Relaxed structures: Li2ScBiS4

In Li2ScBiS4, every Bi atom was replaced by As, Y or Sb. Each began in the structure of Li2ScBiS4, and the atoms and the lattice relaxed within its symmetry.

Li2ScBiS4 (C2/m), relaxed in r2SCAN (VASP):
{"group": "C2/m", "cell": {"a": 12.479, "b": 3.81, "c": 6.738, "beta": 99.65}, "sites": [["Bi", "2c", 0, 0, 0.5], ["Li", "4i", 0.2499, 0.5, 0.7646], ["S", "4i", 0.1209, 0, 0.8857], ["S", "4i", 0.1282, 0.5, 0.3504], ["Sc", "2b", 0, 0.5, 0]]}

Li2ScBiS4 (C2/m), relaxed in MS2 (GPAW):
{"group": "C2/m", "cell": {"a": 12.445, "b": 3.793, "c": 6.729, "beta": 99.55}, "sites": [["Bi", "2c", 0, 0, 0.5], ["Li", "4i", 0.2496, 0, 0.2338], ["S", "4i", 0.1211, 0, 0.885], ["S", "4i", 0.1283, 0.5, 0.3494], ["Sc", "2b", 0, 0.5, 0]]}

Li2ScAsS4 (C2/m), relaxed in PBE (ABINIT):
{"group": "C2/m", "cell": {"a": 12.368, "b": 3.689, "c": 6.438, "beta": 99.99}, "sites": [["As", "2c", 0, 0, 0.5], ["Li", "4i", 0.2424, 0.5, 0.7464], ["S", "4i", 0.1195, 0.5, 0.3725], ["S", "4i", 0.1195, 0, 0.8704], ["Sc", "2b", 0, 0.5, 0]]}

Li2ScAsS4 (C2/m), relaxed in MS2 (GPAW):
{"group": "C2/m", "cell": {"a": 12.288, "b": 3.668, "c": 6.399, "beta": 99.98}, "sites": [["As", "2c", 0, 0, 0.5], ["Li", "4i", 0.243, 0.5, 0.7456], ["S", "4i", 0.1198, 0.5, 0.3732], ["S", "4i", 0.1201, 0, 0.8701], ["Sc", "2b", 0, 0.5, 0]]}

Li2ScYS4 (C2/m), relaxed in PBE (ABINIT):
{"group": "C2/m", "cell": {"a": 12.448, "b": 3.801, "c": 6.617, "beta": 99.74}, "sites": [["Li", "4i", 0.2445, 0, 0.238], ["S", "4i", 0.1204, 0, 0.8829], ["S", "4i", 0.1245, 0.5, 0.36], ["Sc", "2b", 0, 0.5, 0], ["Y", "2c", 0, 0, 0.5]]}

Li2ScYS4 (C2/m), relaxed in MS2 (GPAW):
{"group": "C2/m", "cell": {"a": 12.372, "b": 3.787, "c": 6.589, "beta": 99.86}, "sites": [["Li", "4i", 0.2455, 0, 0.2402], ["S", "4i", 0.1209, 0, 0.8834], ["S", "4i", 0.1251, 0.5, 0.361], ["Sc", "2b", 0, 0.5, 0], ["Y", "2c", 0, 0, 0.5]]}

Li2ScSbS4 (C2/m), relaxed in PBE (ABINIT):
{"group": "C2/m", "cell": {"a": 12.468, "b": 3.787, "c": 6.67, "beta": 99.94}, "sites": [["Li", "4i", 0.2474, 0.5, 0.7586], ["S", "4i", 0.1202, 0, 0.8818], ["S", "4i", 0.1256, 0.5, 0.3571], ["Sb", "2c", 0, 0, 0.5], ["Sc", "2b", 0, 0.5, 0]]}

Li2ScYS4 (C2/m), held on the lattice of Li2ScBiS4, relaxed in r2SCAN (VASP):
{"group": "C2/m", "cell": {"a": 12.472, "b": 3.809, "c": 6.746, "beta": 99.64}, "sites": [["Li", "4i", 0.2414, 0, 0.2318], ["S", "4i", 0.1193, 0, 0.8804], ["S", "4i", 0.1226, 0.5, 0.3567], ["Sc", "2b", 0, 0.5, 0], ["Y", "2c", 0, 0, 0.5]]}

Li2ScYS4 (C2/m), held on the lattice of Li2ScBiS4, relaxed in PBE (ABINIT):
{"group": "C2/m", "cell": {"a": 12.523, "b": 3.818, "c": 6.799, "beta": 98.89}, "sites": [["Li", "4i", 0.2389, 0, 0.2237], ["S", "4i", 0.1188, 0, 0.8776], ["S", "4i", 0.1213, 0.5, 0.352], ["Sc", "2b", 0, 0.5, 0], ["Y", "2c", 0, 0, 0.5]]}

Li2ScYS4 (C2/m), held on the lattice of Li2ScBiS4, relaxed in MS2 (GPAW):
{"group": "C2/m", "cell": {"a": 12.445, "b": 3.793, "c": 6.73, "beta": 99.54}, "sites": [["Li", "4i", 0.241, 0, 0.2301], ["S", "4i", 0.1196, 0, 0.88], ["S", "4i", 0.1229, 0.5, 0.3559], ["Sc", "2b", 0, 0.5, 0], ["Y", "2c", 0, 0, 0.5]]}
